Relaxed structures: FeIr7

One point defect at a time was put into FeIr7: Ir vacancy (site 1 of 3); H interstitial. The perfect cell has 32 atoms. Its lattice was held, and the atoms relaxed.

A neutral Ir vacancy (site 1 of 3) in FeIr7 (Fm-3m), 32-atom cell, spin-polarized, relaxed in PBEsol:
{"group": "I4/mmm", "cell": {"a": 7.608, "c": 15.216}, "sites": [["Fe", "4c", 0, 0.5, 0], ["Fe", "4e", 0, 0, 0.2468], ["Ir", "2b", 0, 0, 0.5], ["Ir", "4d", 0, 0.5, 0.25], ["Ir", "8f", 0.25, 0.25, 0.25], ["Ir", "8h", 0.2495, 0.2495, 0], ["Ir", "16n", 0, 0.2474, 0.1235], ["Ir", "16n", 0, 0.2509, 0.3743]]}

A neutral Ir vacancy (site 1 of 3) in FeIr7 (Fm-3m), 32-atom cell, spin-polarized, relaxed in r2SCAN:
{"group": "I4/mmm", "cell": {"a": 7.666, "c": 15.277}, "sites": [["Fe", "4c", 0, 0.5, 0], ["Fe", "4e", 0, 0, 0.2462], ["Ir", "2b", 0, 0, 0.5], ["Ir", "4d", 0, 0.5, 0.25], ["Ir", "8f", 0.25, 0.25, 0.25], ["Ir", "8h", 0.2498, 0.2498, 0.5], ["Ir", "16n", 0, 0.2479, 0.1236], ["Ir", "16n", 0, 0.2511, 0.3741]]}

A neutral H interstitial in FeIr7 (Fm-3m), 32-atom cell, spin-polarized, relaxed in PBEsol:
{"group": "I4mm", "cell": {"a": 7.608, "c": 15.216}, "sites": [["Fe", "2a", 0, 0, 0.2493], ["Fe", "2a", 0, 0, 0.7548], ["Fe", "4b", 0, 0.5, 0.4995], ["H", "2a", 0, 0, 0.637], ["Ir", "2a", 0, 0, 0.4969], ["Ir", "2a", 0, 0, 0.9998], ["Ir", "4b", 0, 0.5, 0.2499], ["Ir", "8c", 0.2494, 0.2494, 0.9993], ["Ir", "8c", 0.2494, 0.2494, 0.2499], ["Ir", "8d", 0, 0.2497, 0.1246], ["Ir", "8d", 0, 0.2501, 0.8746], ["Ir", "8d", 0, 0.2504, 0.3746], ["Ir", "8d", 0, 0.2544, 0.6241]]}

A neutral H interstitial in FeIr7 (Fm-3m), 32-atom cell, spin-polarized, relaxed in r2SCAN:
{"group": "I4mm", "cell": {"a": 7.666, "c": 15.277}, "sites": [["Fe", "2a", 0, 0, 0.2495], ["Fe", "2a", 0, 0, 0.7551], ["Fe", "4b", 0, 0.5, 0.4997], ["H", "2a", 0, 0, 0.6255], ["Ir", "2a", 0, 0, 0.0002], ["Ir", "2a", 0, 0, 0.4963], ["Ir", "4b", 0, 0.5, 0.2502], ["Ir", "8c", 0.2492, 0.2492, 0.9996], ["Ir", "8c", 0.2495, 0.2495, 0.2502], ["Ir", "8d", 0, 0.2499, 0.1249], ["Ir", "8d", 0, 0.2503, 0.8749], ["Ir", "8d", 0, 0.2504, 0.375], ["Ir", "8d", 0, 0.2542, 0.625]]}
